Relaxed structures: MnFePd6

In MnFePd6, every Pd atom was replaced by Co or Pt. Each began in the structure of MnFePd6, and the atoms and the lattice relaxed within its symmetry.

MnFePd6 (Fm-3m), spin-polarized, relaxed in r2SCAN:
{"group": "Fm-3m", "cell": {"a": 7.758}, "sites": [["Fe", "4a", 0, 0, 0], ["Mn", "4b", 0, 0, 0.5], ["Pd", "24d", 0, 0.25, 0.25]]}

MnFeCo6 (Fm-3m), spin-polarized, relaxed in r2SCAN:
{"group": "Fm-3m", "cell": {"a": 7.127}, "sites": [["Co", "24d", 0, 0.25, 0.25], ["Fe", "4a", 0, 0, 0], ["Mn", "4b", 0, 0, 0.5]]}

MnFeCo6 (Fm-3m), held on the lattice of MnFePd6, spin-polarized, relaxed in PBE:
{"group": "Fm-3m", "cell": {"a": 7.811}, "sites": [["Co", "24d", 0, 0.25, 0.25], ["Fe", "4a", 0, 0, 0], ["Mn", "4b", 0, 0, 0.5]]}

MnFeCo6 (Fm-3m), held on the lattice of MnFePd6, spin-polarized, relaxed in r2SCAN:
{"group": "Fm-3m", "cell": {"a": 7.758}, "sites": [["Co", "24d", 0, 0.25, 0.25], ["Fe", "4a", 0, 0, 0], ["Mn", "4b", 0, 0, 0.5]]}
